Relaxed structures: BaH2SiP4O14

The amount of N in BaH2SiP4O14 was varied, by putting it in place of one O atom (site 5 of 7) in cells of 44 and 22 atoms. In each cell the atoms and the lattice relaxed.

BaH2SiP4O14 (P-1), relaxed in HSE06:
{"group": "P-1", "cell": {"a": 4.639, "b": 6.645, "c": 9.181, "alpha": 73.96, "beta": 85.92, "gamma": 75.6}, "sites": [["Ba", "1a", 0, 0, 0], ["H", "2i", 0.4552, 0.4683, 0.173], ["O", "2i", 0.0615, 0.2357, 0.3677], ["O", "2i", 0.1105, 0.5688, 0.1707], ["O", "2i", 0.1567, 0.0658, 0.6464], ["O", "2i", 0.2909, 0.4156, 0.6289], ["O", "2i", 0.3242, 0.5929, 0.8351], ["O", "2i", 0.3505, 0.858, 0.4567], ["O", "2i", 0.4843, 0.9247, 0.1723], ["P", "2i", 0.1008, 0.5515, 0.7353], ["P", "2i", 0.4173, 0.1588, 0.6661], ["Si", "1b", 0, 0, 0.5]]}

BaH2SiP4O14 (P-1), relaxed in PBEsol:
{"group": "P-1", "cell": {"a": 4.602, "b": 6.674, "c": 9.056, "alpha": 73.78, "beta": 85.46, "gamma": 75.53}, "sites": [["Ba", "1a", 0, 0, 0], ["H", "2i", 0.4412, 0.4741, 0.1706], ["O", "2i", 0.0755, 0.2314, 0.3648], ["O", "2i", 0.1189, 0.5683, 0.1663], ["O", "2i", 0.1487, 0.0663, 0.6514], ["O", "2i", 0.2815, 0.4217, 0.6236], ["O", "2i", 0.3265, 0.5931, 0.8363], ["O", "2i", 0.356, 0.8527, 0.4627], ["O", "2i", 0.4864, 0.9155, 0.1698], ["P", "2i", 0.0966, 0.5545, 0.7373], ["P", "2i", 0.4123, 0.1642, 0.6656], ["Si", "1b", 0, 0, 0.5]]}

BaH2SiP4O14 (P-1), relaxed in r2SCAN:
{"group": "P-1", "cell": {"a": 4.614, "b": 6.614, "c": 9.028, "alpha": 75.07, "beta": 85.57, "gamma": 75.81}, "sites": [["Ba", "1a", 0, 0, 0], ["H", "2i", 0.458, 0.459, 0.1693], ["O", "2i", 0.0735, 0.2288, 0.3642], ["O", "2i", 0.1137, 0.5619, 0.166], ["O", "2i", 0.1493, 0.0739, 0.6483], ["O", "2i", 0.2882, 0.4255, 0.6266], ["O", "2i", 0.3206, 0.6106, 0.835], ["O", "2i", 0.3541, 0.8525, 0.4616], ["O", "2i", 0.4869, 0.9098, 0.172], ["P", "2i", 0.0955, 0.5609, 0.7375], ["P", "2i", 0.4139, 0.1684, 0.665], ["Si", "1b", 0, 0, 0.5]]}

N substituting for O (site 5 of 7) in BaH2SiP4O14 (P-1), 3.57% N, spin-polarized, relaxed in HSE06:
44
Lattice="-3.03 6.4172 0.0557 -6.2737 -6.3955 -0.0364 -0.9535 -4.1649 8.8205" pbc="T T T"
O -7.027 -3.461 1.46
H -3.276 -3.079 1.503
H -7.933 -3.034 1.549
O -4.727 -2.424 1.49
O -7.055 -0.135 1.527
O -2.412 -0.11 1.517
O -5.388 2.933 1.475
O -3.108 4.011 1.552
P -5.839 -2.964 2.329
P -4.229 3.456 2.366
P -1.992 -0.279 2.94
P -6.632 -0.275 2.952
O -6.881 -6.058 3.1
O -5.265 0.389 3.129
O -5.363 -4.086 3.227
O -1.822 -1.847 3.248
O -6.416 -1.834 3.279
O -3.744 2.347 3.278
O -7.606 0.116 4.04
O -2.965 0.121 4.027
Si -5.941 -5.296 4.391
Si -4.323 1.146 4.42
O -7.303 -4.285 4.785
O -2.651 -4.257 4.787
O -6.514 -6.506 5.561
O -8.411 -2.307 5.58
O -3.817 -2.297 5.569
O -4.922 -0.079 5.568
O -5.001 -4.511 5.679
O -3.376 1.894 5.725
P -8.262 -3.877 5.878
P -3.627 -3.867 5.872
P -6.004 -7.61 6.472
P -4.456 -1.179 6.494
O -7.058 -8.2 7.335
O -4.824 -7.02 7.306
O -7.833 -4.063 7.296
O -3.208 -4.029 7.297
O -5.528 -1.77 7.348
H -6.971 -1.073 7.359
H -2.402 -0.986 7.51
N -3.314 -0.492 7.48
Ba -5.597 -4.238 8.803
Ba -3.966 2.204 8.838

N substituting for O (site 5 of 7) in BaH2SiP4O14 (P-1), 3.57% N, spin-polarized, relaxed in PBEsol:
44
Lattice="-2.9949 6.4304 0.018 -6.2368 -6.4254 -0.0334 -0.9214 -4.2152 8.7006" pbc="T T T"
O -6.979 -3.512 1.416
O -4.647 -2.473 1.42
O -5.346 2.908 1.405
H -3.304 -3.079 1.456
H -7.918 -3.047 1.481
O -6.999 -0.233 1.452
O -2.393 -0.197 1.459
O -3.031 3.982 1.454
P -5.772 -3.028 2.266
P -4.164 3.414 2.276
P -6.554 -0.34 2.884
P -1.95 -0.335 2.889
O -6.791 -6.121 3.006
O -5.177 0.347 3.013
O -5.258 -4.162 3.149
O -1.758 -1.902 3.24
O -3.64 2.292 3.172
O -6.319 -1.897 3.256
O -7.508 0.063 4
O -2.905 0.076 4.003
Si -5.887 -5.342 4.324
Si -4.269 1.122 4.329
O -7.256 -4.309 4.651
O -2.64 -4.272 4.668
O -8.351 -2.317 5.441
O -3.801 -2.3 5.442
O -6.51 -6.522 5.505
O -4.918 -0.073 5.487
O -4.982 -4.535 5.636
O -3.358 1.894 5.659
P -8.194 -3.889 5.773
P -3.596 -3.872 5.783
P -5.968 -7.638 6.408
P -4.413 -1.181 6.407
O -4.771 -7.04 7.221
O -7.743 -4.055 7.198
O -3.154 -4.009 7.215
O -7.024 -8.248 7.277
O -5.501 -1.788 7.263
H -6.863 -1.113 7.26
H -2.358 -1.026 7.441
N -3.274 -0.501 7.384
Ba -5.526 -4.318 8.658
Ba -3.897 2.167 8.676

N substituting for O (site 5 of 7) in BaH2SiP4O14 (P-1), 3.57% N, spin-polarized, relaxed in r2SCAN:
44
Lattice="-3.0262 6.4074 -0.0209 -6.2322 -6.3698 0.0109 -0.9143 -4.2453 8.756" pbc="T T T"
O -4.692 -2.471 1.443
O -5.372 2.823 1.407
O -3.092 3.946 1.438
O -6.992 -3.552 1.459
H -7.887 -3.082 1.506
H -3.253 -3.137 1.475
O -7.027 -0.227 1.485
O -2.408 -0.205 1.489
P -5.788 -3.027 2.298
P -4.196 3.374 2.268
P -1.97 -0.36 2.911
P -6.586 -0.347 2.908
O -6.807 -6.115 3.087
O -5.209 0.315 3.051
O -5.28 -4.149 3.186
O -1.797 -1.926 3.24
O -3.679 2.266 3.171
O -6.368 -1.904 3.262
O -7.543 0.065 4.007
O -2.926 0.06 4.009
Si -4.29 1.103 4.342
Si -5.888 -5.32 4.377
O -7.256 -4.293 4.713
O -2.627 -4.272 4.724
O -8.351 -2.296 5.488
O -3.785 -2.295 5.482
O -4.92 -0.086 5.511
O -6.491 -6.494 5.571
O -3.365 1.884 5.643
O -4.97 -4.505 5.661
P -8.201 -3.864 5.816
P -3.586 -3.861 5.821
P -4.421 -1.185 6.428
P -5.945 -7.594 6.472
O -7.758 -4.028 7.235
O -3.149 -3.996 7.244
O -4.749 -6.976 7.27
O -5.482 -1.789 7.292
H -6.907 -1.074 7.29
O -6.976 -8.198 7.355
N -3.271 -0.492 7.396
H -2.377 -1.013 7.466
Ba -5.541 -4.3 8.726
Ba -10.164 -4.201 8.737

N substituting for O (site 5 of 7) in BaH2SiP4O14 (P-1), 7.14% N, spin-polarized, relaxed in HSE06:
22
Lattice="4.6629 -0.0233 -0.0105 1.6084 6.3895 0.0296 0.6623 2.2123 8.8974" pbc="T T T"
O 3.912 2.881 1.467
O 1.543 3.958 1.535
O 3.858 6.228 1.535
H 3.002 3.297 1.562
P 5.086 3.393 2.349
P 4.275 6.077 2.96
O 5.649 6.72 3.152
O 0.903 2.308 3.273
O 4.475 4.516 3.285
O 3.294 6.471 4.043
Si 4.99 1.077 4.41
O 3.636 2.09 4.834
O 2.494 4.061 5.614
O 6.01 6.234 5.593
O 1.283 1.853 5.718
P 2.663 2.49 5.918
P 1.838 5.173 6.541
O 3.083 2.313 7.34
O 5.477 4.537 7.416
N 2.972 5.893 7.516
H 3.87 5.385 7.588
Ba 2.288 8.514 8.882

N substituting for O (site 5 of 7) in BaH2SiP4O14 (P-1), 7.14% N, spin-polarized, relaxed in PBEsol:
22
Lattice="4.6248 -0.0167 0.0089 1.6045 6.4101 0.0111 0.6964 2.1843 8.7627" pbc="T T T"
O 3.893 2.872 1.434
H 2.949 3.325 1.513
O 1.595 3.94 1.467
O 3.837 6.167 1.477
P 5.083 3.368 2.303
P 4.278 6.05 2.909
O 5.661 6.717 3.052
O 0.974 2.263 3.193
O 4.501 4.491 3.279
O 3.315 6.454 4.02
Si 1.95 7.494 4.361
O 3.609 2.103 4.716
O 2.471 4.085 5.488
O 5.934 6.272 5.53
O 1.264 1.856 5.676
P 2.656 2.514 5.831
P 1.844 5.201 6.455
O 3.102 2.361 7.259
O 5.435 4.555 7.359
N 2.969 5.913 7.421
H 3.869 5.377 7.525
Ba 2.321 8.495 8.723

N substituting for O (site 5 of 7) in BaH2SiP4O14 (P-1), 7.14% N, spin-polarized, relaxed in r2SCAN:
22
Lattice="4.639 -0.0322 0.005 1.5879 6.3746 -0.0193 0.6836 2.1321 8.7804" pbc="T T T"
O 3.889 2.774 1.437
H 2.988 3.23 1.497
O 1.543 3.902 1.454
O 3.819 6.119 1.475
P 5.076 3.31 2.296
P 4.254 5.984 2.899
O 5.639 6.627 3.055
O 0.948 2.231 3.192
O 4.46 4.424 3.246
O 3.291 6.395 3.994
Si 6.565 7.4 4.349
O 3.618 2.057 4.733
O 2.478 4.044 5.488
O 5.944 6.201 5.519
O 1.272 1.835 5.662
P 2.66 2.477 5.829
P 1.834 5.15 6.439
O 3.098 2.329 7.25
O 5.463 4.492 7.343
N 2.974 5.873 7.396
H 3.855 5.34 7.504
Ba 2.278 8.468 8.739
